Relaxed structures: TaW3S4Se4

In TaW3S4Se4, every Ta atom was replaced by V, Nb or Re. Each began in the structure of TaW3S4Se4, and the atoms and the lattice relaxed within its symmetry.

VW3S4Se4 (Imm2), relaxed in rVV10:
{"group": "Imm2", "cell": {"a": 3.286, "b": 25.5, "c": 5.687}, "sites": [["S", "4d", 0, 0.1898, 0.3403], ["S", "4d", 0, 0.4392, 0.6558], ["Se", "4d", 0, 0.0635, 0.6641], ["Se", "4d", 0, 0.3183, 0.34], ["V", "2b", 0, 0.5, 0.3387], ["W", "2a", 0, 0, 0.3139], ["W", "4d", 0, 0.2499, 0.6735]]}

VW3S4Se4 (Imm2), relaxed in HSE06+D3(BJ):
{"group": "Imm2", "cell": {"a": 3.176, "b": 24.249, "c": 5.502}, "sites": [["S", "4d", 0, 0.1871, 0.6634], ["S", "4d", 0, 0.4365, 0.3417], ["Se", "4d", 0, 0.0647, 0.3312], ["Se", "4d", 0, 0.3202, 0.6641], ["V", "2b", 0, 0.5, 0.6527], ["W", "2a", 0, 0, 0.6857], ["W", "4d", 0, 0.25, 0.3304]]}

NbW3S4Se4 (Imm2), relaxed in rVV10:
{"group": "Imm2", "cell": {"a": 3.32, "b": 25.639, "c": 5.747}, "sites": [["Nb", "2b", 0, 0.5, 0.328], ["S", "4d", 0, 0.1907, 0.3435], ["S", "4d", 0, 0.4388, 0.6623], ["Se", "4d", 0, 0.0674, 0.6507], ["Se", "4d", 0, 0.3175, 0.3439], ["W", "2a", 0, 0, 0.3173], ["W", "4d", 0, 0.2499, 0.6769]]}

NbW3S4Se4 (Imm2), relaxed in HSE06+D3(BJ):
{"group": "Imm2", "cell": {"a": 3.215, "b": 24.378, "c": 5.568}, "sites": [["Nb", "2b", 0, 0.5, 0.6615], ["S", "4d", 0, 0.1882, 0.6615], ["S", "4d", 0, 0.4359, 0.3323], ["Se", "4d", 0, 0.0688, 0.345], ["Se", "4d", 0, 0.3194, 0.6613], ["W", "2a", 0, 0, 0.6819], ["W", "4d", 0, 0.2499, 0.3282]]}

ReW3S4Se4 (Imm2), relaxed in rVV10:
{"group": "Imm2", "cell": {"a": 3.261, "b": 25.766, "c": 5.712}, "sites": [["Re", "2b", 0, 0.5, 0.642], ["S", "4d", 0, 0.1902, 0.6599], ["S", "4d", 0, 0.4362, 0.3369], ["Se", "4d", 0, 0.0631, 0.3432], ["Se", "4d", 0, 0.3177, 0.6604], ["W", "2a", 0, 0, 0.7019], ["W", "4d", 0, 0.25, 0.3276]]}

ReW3S4Se4 (Imm2), relaxed in HSE06+D3(BJ):
{"group": "Imm2", "cell": {"a": 3.154, "b": 24.561, "c": 5.526}, "sites": [["Re", "2b", 0, 0.5, 0.3588], ["S", "4d", 0, 0.1878, 0.3382], ["S", "4d", 0, 0.434, 0.6646], ["Se", "4d", 0, 0.0651, 0.6592], ["Se", "4d", 0, 0.3195, 0.3374], ["W", "2a", 0, 0, 0.3019], ["W", "4d", 0, 0.2501, 0.6703]]}
